Pd2SiGeSe6 (Cm)

This crystal was modelled from PdGeSe3 (C2/m) by replacing 50% of the Ge by Si in an ordered pattern.

How was it computed?
VASP relaxed the cell in r2SCAN+rVV10, with PBE PAW potentials (Si, Ge_d, Se, Pd), a 500 eV cutoff, Gaussian smearing of 0.02 eV. That geometry also served for the hybrid HSE06 (VASP). A copy was also relaxed with rev-vdW-DF2 (VASP).

Computing times, on virtual CPUs of a shared Intel Xeon server
Method | k-points | One run
r2SCAN+rVV10 (VASP) | 7×7×3 | 4.4 min on 6 CPUs
rev-vdW-DF2 (VASP) | 7×7×3 | 2.9 min on 8 CPUs
SCAN (VASP) | 7×7×3 | 8.3 min on 1 CPU
mTASK (VASP) | 7×7×3 | 7.9 min on 1 CPU
r2SCANh (VASP) | 4×4×2 | 12 min on 16 CPUs
HSE06 (VASP) | 4×4×2 | 12 min on 16 CPUs
One run is the wall time to compute the 10-atom cell from scratch, at fixed geometry with those k-points, plus any analysis of its bands, orbitals and charges, which differs between methods.

Optical values are for the mean permittivity over polarisations, from direct transitions, broadened by 0.1 eV or more, and lack excitons, local fields and phonons. They have a k-mesh of their own (10×10×4), which can leave them a few per cent off. For HSE06 they come from the transitions of r2SCAN+rVV10, all moved by the difference between the direct gaps, which can jump by a few tenths of an eV where that gap changes its k-point or its bands. The onset of absorption is not the band gap. In tests on known crystals, it was typically 23% too low in PBEsol and 8% too low in r2SCAN, but 9% too high with the hybrid HSE06. In tests on transparent crystals, the index at 589 nm was typically 11% too high in PBEsol and 6% too high in r2SCAN, and 3 or 4% off with the hybrid HSE06.

What does the calculation predict?
Property | r2SCAN+rVV10 | HSE06 | rev-vdW-DF2
Band gap (eV) | 1.04 | 1.75 | 0.68
Formation energy (eV/atom) | −0.401 | n/a | −0.310
Volume per atom (Å³) | 24.23 | n/a | 24.20
Onset of strong absorption (10 per μm), in eV | 1.81 | 2.41 | 1.50
Reflectance at 589 nm (%) | 36.6 | 31.5 | 43.9
Refractive index at 589 nm | 3.85 | 3.56 | 4.20

In r2SCAN+rVV10 the gap is indirect; the valence edge is mainly Se p; the conduction edge is mainly Pd d and Se p.

Where are the atoms?
Monoclinic, Cm (No. 8), with a = 14.692 Å, b = 3.610 Å, c = 9.491 Å, β = 105.6°
Si 2a (0.5853, 0, 0.804)
Ge 2a (0.4138, 0, 0.194)
Se 2a (0.8686, 0, 0.028), 2a (0.1280, 0, 0.960), 2a (0.6791, 0, 0.647), 2a (0.3184, 0, 0.360), 2a (0.5808, 0, 0.291), 2a (0.4247, 0, 0.713)
Pd 2a (0.8884, 0, 0.531), 2a (0.1130, 0, 0.473)

Si has 4 Se at 2.28 to 2.31 Å; Ge has 4 Se at 2.37 to 2.38 Å; Pd has 4 Se at 2.45 to 2.46 Å.